Relaxed structures: VTaNbC3

In VTaNbC3, one Nb atom in 4 was replaced by Ti, Zr or Hf. All runs used one cell of 24 atoms, in which the atoms and the lattice relaxed.

Ti substituting for Nb in VTaNbC3 (P3m1), 1 in 4, relaxed in r2SCAN (VASP):
{"group": "P3m1", "cell": {"a": 6.205, "c": 7.491}, "sites": [["C", "1a", 0, 0, 0.5076], ["C", "1b", "1/3", "2/3", 0.1694], ["C", "1c", "2/3", "1/3", 0.8169], ["C", "3d", 0.0011, 0.5006, 0.5122], ["C", "3d", 0.1639, 0.3278, 0.8234], ["C", "3d", 0.3327, 0.1664, 0.1666], ["Nb", "3d", 0.0019, 0.501, 0.9872], ["Ta", "1c", "2/3", "1/3", 0.3482], ["Ta", "3d", 0.1656, 0.3312, 0.3407], ["Ti", "1a", 0, 0, 0.9945], ["V", "1b", "1/3", "2/3", 0.6623], ["V", "3d", 0.3138, 0.1569, 0.6703]]}

Ti substituting for Nb in VTaNbC3 (P3m1), 1 in 4, relaxed in PBEsol (GPAW):
{"group": "P3m1", "cell": {"a": 6.167, "c": 7.442}, "sites": [["C", "1a", 0, 0, 0.5085], ["C", "1b", "1/3", "2/3", 0.1683], ["C", "1c", "2/3", "1/3", 0.8162], ["C", "3d", 0.0005, 0.5002, 0.5135], ["C", "3d", 0.1642, 0.3285, 0.8234], ["C", "3d", 0.3326, 0.1663, 0.1656], ["Nb", "3d", 0.0016, 0.5008, 0.9881], ["Ta", "1c", "2/3", "1/3", 0.3461], ["Ta", "3d", 0.1658, 0.3315, 0.3407], ["Ti", "1a", 0, 0, 0.9938], ["V", "1b", "1/3", "2/3", 0.6642], ["V", "3d", 0.3161, 0.1581, 0.6695]]}

Zr substituting for Nb in VTaNbC3 (P3m1), 1 in 4, relaxed in r2SCAN (VASP):
{"group": "P3m1", "cell": {"a": 6.252, "c": 7.535}, "sites": [["C", "1a", 0, 0, 0.5126], ["C", "1b", "1/3", "2/3", 0.1678], ["C", "1c", "2/3", "1/3", 0.8239], ["C", "3d", 0.1707, 0.3415, 0.8161], ["C", "3d", 0.3358, 0.1679, 0.1724], ["C", "3d", 0.5001, 0.0002, 0.5097], ["Nb", "3d", 0.5008, 0.0016, 0.99], ["Ta", "1c", "2/3", "1/3", 0.3421], ["Ta", "3d", 0.1669, 0.3339, 0.3459], ["V", "1b", "1/3", "2/3", 0.6691], ["V", "3d", 0.3555, 0.1777, 0.6657], ["Zr", "1a", 0, 0, 0.9854]]}

Zr substituting for Nb in VTaNbC3 (P3m1), 1 in 4, relaxed in PBEsol (GPAW):
{"group": "P3m1", "cell": {"a": 6.213, "c": 7.482}, "sites": [["C", "1a", 0, 0, 0.5152], ["C", "1b", "1/3", "2/3", 0.1669], ["C", "1c", "2/3", "1/3", 0.8242], ["C", "3d", 0.0001, 0.5001, 0.5108], ["C", "3d", 0.1702, 0.3404, 0.8158], ["C", "3d", 0.336, 0.168, 0.1713], ["Nb", "3d", 0.5007, 0.0013, 0.9902], ["Ta", "1c", "2/3", "1/3", 0.3427], ["Ta", "3d", 0.1669, 0.3339, 0.345], ["V", "1b", "1/3", "2/3", 0.6675], ["V", "3d", 0.3532, 0.1766, 0.6661], ["Zr", "1a", 0, 0, 0.9861]]}

Hf substituting for Nb in VTaNbC3 (P3m1), 1 in 4, relaxed in r2SCAN (VASP):
{"group": "P3m1", "cell": {"a": 6.243, "c": 7.524}, "sites": [["C", "1a", 0, 0, 0.5127], ["C", "1b", "1/3", "2/3", 0.1677], ["C", "1c", "2/3", "1/3", 0.8236], ["C", "3d", 0.1692, 0.3384, 0.8175], ["C", "3d", 0.3339, 0.167, 0.1711], ["C", "3d", 0.5001, 0.0003, 0.5099], ["Hf", "1a", 0, 0, 0.9865], ["Nb", "3d", 0.5007, 0.0014, 0.9896], ["Ta", "1c", "2/3", "1/3", 0.3415], ["Ta", "3d", 0.167, 0.334, 0.3458], ["V", "1b", "1/3", "2/3", 0.6686], ["V", "3d", 0.3544, 0.1772, 0.6659]]}

Hf substituting for Nb in VTaNbC3 (P3m1), 1 in 4, relaxed in PBEsol (GPAW):
{"group": "P3m1", "cell": {"a": 6.207, "c": 7.478}, "sites": [["C", "1a", 0, 0, 0.5151], ["C", "1b", "1/3", "2/3", 0.1668], ["C", "1c", "2/3", "1/3", 0.824], ["C", "3d", 0.0001, 0.5, 0.5108], ["C", "3d", 0.1694, 0.3388, 0.8166], ["C", "3d", 0.335, 0.1675, 0.1706], ["Hf", "1a", 0, 0, 0.987], ["Nb", "3d", 0.5006, 0.0012, 0.99], ["Ta", "1c", "2/3", "1/3", 0.3421], ["Ta", "3d", 0.167, 0.334, 0.345], ["V", "1b", "1/3", "2/3", 0.6674], ["V", "3d", 0.3525, 0.1763, 0.6661]]}
